Relaxed structures: NaICl2

One point defect at a time was put into NaICl2: Na vacancy; I-on-Na antisite; Cl vacancy. The perfect cell has 28 atoms. Its lattice was held, and the atoms relaxed.

NaICl2 (R-3m), relaxed in r2SCAN (VASP):
{"group": "R-3m", "cell": {"a": 4.338, "c": 23.358}, "sites": [["Cl", "6c", 0, 0, 0.3899], ["I", "3b", 0, 0, 0.5], ["Na", "3a", 0, 0, 0]]}

NaICl2 (R-3m), relaxed in PBEsol (VASP):
{"group": "R-3m", "cell": {"a": 4.368, "c": 23.067}, "sites": [["Cl", "6c", 0, 0, 0.3892], ["I", "3b", 0, 0, 0.5], ["Na", "3a", 0, 0, 0]]}

A neutral Na vacancy in NaICl2 (R-3m), 28-atom cell, relaxed in r2SCAN (VASP):
{"group": "R-3", "cell": {"a": 11.478, "c": 23.358}, "sites": [["Cl", "6c", 0, 0, 0.3904], ["Cl", "18f", 0.0445, 0.2348, 0.277], ["Cl", "18f", 0.051, 0.243, 0.058], ["I", "3b", 0, 0, 0.5], ["I", "18f", 0.0478, 0.2399, 0.165], ["Na", "18f", 0.0453, 0.2404, 0.6669]]}

A neutral Na vacancy in NaICl2 (R-3m), 28-atom cell, relaxed in PBEsol (VASP):
{"group": "R-3", "cell": {"a": 11.556, "c": 23.067}, "sites": [["Cl", "6c", 0, 0, 0.3897], ["Cl", "18f", 0.0463, 0.2365, 0.2774], ["Cl", "18f", 0.0496, 0.2408, 0.0571], ["I", "3b", 0, 0, 0.5], ["I", "18f", 0.0479, 0.24, 0.1651], ["Na", "18f", 0.0475, 0.2408, 0.6672]]}

A neutral I-on-Na antisite in NaICl2 (R-3m), 28-atom cell, spin-polarized, relaxed in r2SCAN (VASP):
28
Lattice="-6.5073 1.2523 7.7861 -2.1691 6.2617 -7.7861 -4.3382 -5.0093 -7.7861" pbc="T T T"
Cl -6.346 3.695 -9.088
Cl -4.511 -0.074 -9.044
Cl -8.538 0.161 -9.03
I -2.171 6.239 -7.769
Na -6.69 -1.37 -7.695
Na -4.334 2.389 -7.684
Na -8.491 2.588 -7.736
Cl -4.356 -2.196 -6.384
Cl -6.499 1.097 -6.428
Cl -10.493 1.229 -6.333
Cl -5.097 4.598 -6.232
I -8.498 -2.413 -3.94
I -4.299 -2.45 -3.852
I -6.524 1.256 -3.878
I -2.23 1.297 -3.934
I -8.747 4.955 -3.931
I -10.81 1.225 -3.804
I -4.561 4.929 -3.808
Cl -7.973 -2.064 -1.517
Cl -2.519 1.274 -1.406
Cl -8.689 4.681 -1.396
Cl -6.544 1.418 -1.328
Na -4.54 -0.075 -0.05
Na -8.716 0.174 -0.056
Na -6.364 3.881 -0.051
Cl -6.7 -1.178 1.312
Cl -4.514 2.34 1.279
Cl -8.55 2.621 1.301

A neutral Cl vacancy in NaICl2 (R-3m), 28-atom cell, spin-polarized, relaxed in r2SCAN (VASP):
{"group": "R3", "cell": {"a": 11.478, "c": 23.358}, "sites": [["Cl", "3a", 0, 0, 0.2483], ["Cl", "9b", 0.0441, 0.2365, 0.9097], ["Cl", "9b", 0.045, 0.2388, 0.1288], ["Cl", "9b", 0.133, 0.7013, 0.4634], ["Cl", "9b", 0.1476, 0.7167, 0.244], ["I", "3a", 0, 0, 0.4375], ["I", "9b", 0.046, 0.2404, 0.0201], ["I", "9b", 0.1394, 0.7112, 0.3538], ["Na", "3a", 0, 0, 0.8527], ["Na", "9b", 0.052, 0.2393, 0.5164], ["Na", "9b", 0.1558, 0.71, 0.8615]]}

A neutral Cl vacancy in NaICl2 (R-3m), 28-atom cell, spin-polarized, relaxed in PBEsol (VASP):
{"group": "R3", "cell": {"a": 11.556, "c": 23.067}, "sites": [["Cl", "3a", 0, 0, 0.8195], ["Cl", "9b", 0.0422, 0.2363, 0.4805], ["Cl", "9b", 0.0444, 0.2398, 0.7009], ["Cl", "9b", 0.1311, 0.6986, 0.0359], ["Cl", "9b", 0.148, 0.7172, 0.8152], ["I", "3a", 0, 0, 0.0086], ["I", "9b", 0.0436, 0.2393, 0.5914], ["I", "9b", 0.1387, 0.7089, 0.9255], ["Na", "3a", 0, 0, 0.4239], ["Na", "9b", 0.0533, 0.2373, 0.0865], ["Na", "9b", 0.1561, 0.7094, 0.4337]]}
